Crystal record: Sb4Se3 (R-3m)

Sb4Se3 was built from Bi4Te3 (R-3m) by replacing Te by Se, then replacing Bi by Sb.

r2SCAN: meta-GGA DFT (VASP), gave the structure
PBEsol: plane-wave DFT (VASP), relaxed for itself
PET-OMAD-S: machine-learned potential, relaxed for itself

Computing times, on virtual CPUs of a shared Intel Xeon server
Method | k-points | One run
r2SCAN (VASP) | 10×10×10 | 5.4 min on 2 CPUs
PBEsol (VASP) | 10×10×10 | 3.3 min on 1 CPU
rSCAN (VASP) | 10×10×10 | 8.8 min on 2 CPUs
PET-OMAD-S | n/a | under 1 s on 1 CPU
One run is the wall time to compute the 7-atom cell from scratch, at fixed geometry with those k-points, plus any analysis of its bands, orbitals and charges, which differs between methods.

{"space_group": "R-3m (No. 166, hexagonal axes)", "abc_angstrom": [4.118, 4.118, 42.371], "angles": [90, 90, 120], "sites": [["Se", "3a", 0, 0, 0], ["Se", "6c", 0, 0, 0.4124], ["Sb", "6c", 0, 0, 0.29], ["Sb", "6c", 0, 0, 0.1477]]}

Formation energy (eV/atom): r2SCAN gives −0.181, PBEsol gives −0.181, PET-OMAD-S gives −0.174
Volume per atom (Å³): r2SCAN gives 29.63, PBEsol gives 27.16, PET-OMAD-S gives 27.31
Bulk modulus (GPa): PET-OMAD-S gives 39

It has no band gap in r2SCAN.

At 0 K, PET-OMAD-S finds no imaginary vibration in a supercell of 28 atoms.